Relaxed structures: Fe

Films of Fe with (001) faces were cut to different thicknesses. Each has the bulk's composition, and bare surfaces. The in-plane lattice was held at the bulk's, and all atoms relaxed.

The (001) surface of Fe (Fm-3m), 3.6 Å film, spin-polarized, relaxed in PBEsol (VASP):
2
Lattice="2.4058 0 0 0 2.4058 0 0 0 14.8237" pbc="T T F"
Fe 1.203 1.203 6.476
Fe 0 0 8.348

The (001) surface of Fe (Fm-3m), 5.5 Å film, spin-polarized, relaxed in PBEsol (VASP):
3
Lattice="2.4058 0 0 0 2.4058 0 0 0 16.6474" pbc="T T F"
Fe 1.203 1.203 6.407
Fe 0 0 8.324
Fe 1.203 1.203 10.241

The (001) surface of Fe (Fm-3m), 7.3 Å film, spin-polarized, relaxed in PBEsol (VASP):
4
Lattice="2.4058 0 0 0 2.4058 0 0 0 18.4711" pbc="T T F"
Fe 1.203 1.203 6.612
Fe 0 0 8.428
Fe 1.203 1.203 10.043
Fe 0 0 11.859

The (001) surface of Fe (Fm-3m), 9.1 Å film, spin-polarized, relaxed in PBEsol (VASP) (doubtful):
5
Lattice="2.4058 0 0 0 2.4058 0 0 0 20.2948" pbc="T T F"
Fe 1.203 1.203 6.475
Fe 0 0 8.373
Fe 1.203 1.203 10.147
Fe 0 0 11.922
Fe 1.203 1.203 13.82
